Relaxed structures: Co5IrNi3

In Co5IrNi3, every Co atom was replaced by Ru, Rh or Pt. Each began in the structure of Co5IrNi3, and the atoms and the lattice relaxed within its symmetry.

Co5IrNi3 (P31m), spin-polarized, relaxed in AM05 (VASP):
{"group": "P31m", "cell": {"a": 4.29, "c": 6.094}, "sites": [["Co", "2b", "1/3", "2/3", 0.3377], ["Co", "3c", 0, 0.337, 0.6681], ["Ir", "1a", 0, 0, 0.3344], ["Ni", "3c", 0, 0.6639, 0.9953]]}

Co5IrNi3 (P31m), spin-polarized, relaxed in r2SCAN+rVV10 (our DFT code):
{"group": "P31m", "cell": {"a": 4.329, "c": 6.131}, "sites": [["Co", "2b", "1/3", "2/3", 0.3366], ["Co", "3c", 0, 0.3373, 0.6688], ["Ir", "1a", 0, 0, 0.3341], ["Ni", "3c", 0, 0.6631, 0.9954]]}

Ru5IrNi3 (P31m), relaxed in PBEsol (our DFT code):
{"group": "P31m", "cell": {"a": 4.567, "c": 6.302}, "sites": [["Ir", "1a", 0, 0, 0.3286], ["Ni", "3c", 0, 0.6648, 0.9992], ["Ru", "2b", "1/3", "2/3", 0.3342], ["Ru", "3c", 0, 0.3347, 0.6685]]}

Ru5IrNi3 (P31m), relaxed in AM05 (VASP):
{"group": "P31m", "cell": {"a": 4.55, "c": 6.288}, "sites": [["Ir", "1a", 0, 0, 0.3288], ["Ni", "3c", 0, 0.6646, 0.9991], ["Ru", "2b", "1/3", "2/3", 0.3352], ["Ru", "3c", 0, 0.335, 0.6678]]}

Ru5IrNi3 (P31m), relaxed in r2SCAN+rVV10 (our DFT code):
{"group": "P31m", "cell": {"a": 4.573, "c": 6.303}, "sites": [["Ir", "1a", 0, 0, 0.3272], ["Ni", "3c", 0, 0.6641, 0.9992], ["Ru", "2b", "1/3", "2/3", 0.3341], ["Ru", "3c", 0, 0.3348, 0.669]]}

Ru5IrNi3 (P31m), relaxed in HSE06 (our DFT code):
{"group": "P31m", "cell": {"a": 4.565, "c": 6.299}, "sites": [["Ir", "1a", 0, 0, 0.3236], ["Ni", "3c", 0, 0.6625, 0.9987], ["Ru", "2b", "1/3", "2/3", 0.3401], ["Ru", "3c", 0, 0.3378, 0.6667]]}

IrRh5Ni3 (P31m), spin-polarized, relaxed in PBEsol (our DFT code):
{"group": "P31m", "cell": {"a": 4.573, "c": 6.3}, "sites": [["Ir", "1a", 0, 0, 0.3263], ["Ni", "3c", 0, 0.6706, 0.0004], ["Rh", "2b", "1/3", "2/3", 0.3248], ["Rh", "3c", 0, 0.3323, 0.6743]]}

IrRh5Ni3 (P31m), spin-polarized, relaxed in AM05 (VASP):
{"group": "P31m", "cell": {"a": 4.558, "c": 6.287}, "sites": [["Ir", "1a", 0, 0, 0.3267], ["Ni", "3c", 0, 0.6703, 0.0004], ["Rh", "2b", "1/3", "2/3", 0.3253], ["Rh", "3c", 0, 0.3323, 0.6739]]}

IrRh5Ni3 (P31m), spin-polarized, relaxed in r2SCAN+rVV10 (our DFT code):
{"group": "P31m", "cell": {"a": 4.582, "c": 6.329}, "sites": [["Ir", "1a", 0, 0, 0.3271], ["Ni", "3c", 0, 0.6709, 0.0003], ["Rh", "2b", "1/3", "2/3", 0.3234], ["Rh", "3c", 0, 0.3324, 0.6751]]}

IrRh5Ni3 (P31m), spin-polarized, relaxed in HSE06 (our DFT code):
{"group": "P31m", "cell": {"a": 4.608, "c": 6.438}, "sites": [["Ir", "1a", 0, 0, 0.33], ["Ni", "3c", 0, 0.6677, 0.9999], ["Rh", "2b", "1/3", "2/3", 0.3266], ["Rh", "3c", 0, 0.3314, 0.6724]]}

IrPt5Ni3 (P31m), spin-polarized, relaxed in PBEsol (our DFT code):
{"group": "P31m", "cell": {"a": 4.68, "c": 6.449}, "sites": [["Ir", "1a", 0, 0, 0.3173], ["Ni", "3c", 0, 0.6741, 0.0019], ["Pt", "2b", "1/3", "2/3", 0.3165], ["Pt", "3c", 0, 0.3325, 0.6813]]}

IrPt5Ni3 (P31m), spin-polarized, relaxed in AM05 (VASP):
{"group": "P31m", "cell": {"a": 4.666, "c": 6.436}, "sites": [["Ir", "1a", 0, 0, 0.3179], ["Ni", "3c", 0, 0.6734, 0.0018], ["Pt", "2b", "1/3", "2/3", 0.317], ["Pt", "3c", 0, 0.3325, 0.6809]]}

IrPt5Ni3 (P31m), spin-polarized, relaxed in r2SCAN+rVV10 (our DFT code):
{"group": "P31m", "cell": {"a": 4.699, "c": 6.514}, "sites": [["Ir", "1a", 0, 0, 0.3157], ["Ni", "3c", 0, 0.6721, 0.0015], ["Pt", "2b", "1/3", "2/3", 0.3144], ["Pt", "3c", 0, 0.3326, 0.6836]]}

IrPt5Ni3 (P31m), spin-polarized, relaxed in HSE06 (our DFT code):
{"group": "P31m", "cell": {"a": 4.725, "c": 6.585}, "sites": [["Ir", "1a", 0, 0, 0.3178], ["Ni", "3c", 0, 0.6722, 0.0009], ["Pt", "2b", "1/3", "2/3", 0.3146], ["Pt", "3c", 0, 0.3327, 0.6835]]}

IrRh5Ni3 (P31m), held on the lattice of Co5IrNi3, relaxed in r2SCAN (our DFT code):
{"group": "P31m", "cell": {"a": 4.343, "c": 6.153}, "sites": [["Ir", "1a", 0, 0, 0.3238], ["Ni", "3c", 0, 0.6679, 0], ["Rh", "2b", "1/3", "2/3", 0.3234], ["Rh", "3c", 0, 0.3328, 0.6764]]}

IrRh5Ni3 (P31m), held on the lattice of Co5IrNi3, relaxed in PBEsol (our DFT code):
{"group": "P31m", "cell": {"a": 4.3, "c": 6.111}, "sites": [["Ir", "1a", 0, 0, 0.3247], ["Ni", "3c", 0, 0.6679, 0.9999], ["Rh", "2b", "1/3", "2/3", 0.3241], ["Rh", "3c", 0, 0.3329, 0.6758]]}

IrRh5Ni3 (P31m), held on the lattice of Co5IrNi3, relaxed in AM05 (VASP):
{"group": "P31m", "cell": {"a": 4.29, "c": 6.096}, "sites": [["Ir", "1a", 0, 0, 0.3247], ["Ni", "3c", 0, 0.6676, 0.9998], ["Rh", "2b", "1/3", "2/3", 0.3245], ["Rh", "3c", 0, 0.333, 0.6756]]}

IrRh5Ni3 (P31m), held on the lattice of Co5IrNi3, relaxed in r2SCAN+rVV10 (our DFT code):
{"group": "P31m", "cell": {"a": 4.329, "c": 6.131}, "sites": [["Ir", "1a", 0, 0, 0.3237], ["Ni", "3c", 0, 0.6678, 0], ["Rh", "2b", "1/3", "2/3", 0.3234], ["Rh", "3c", 0, 0.3329, 0.6765]]}

IrRh5Ni3 (P31m), held on the lattice of Co5IrNi3, relaxed in HSE06 (our DFT code):
{"group": "P31m", "cell": {"a": 4.45, "c": 6.392}, "sites": [["Ir", "1a", 0, 0, 0.3239], ["Ni", "3c", 0, 0.668, 0.0011], ["Rh", "2b", "1/3", "2/3", 0.3236], ["Rh", "3c", 0, 0.332, 0.6752]]}
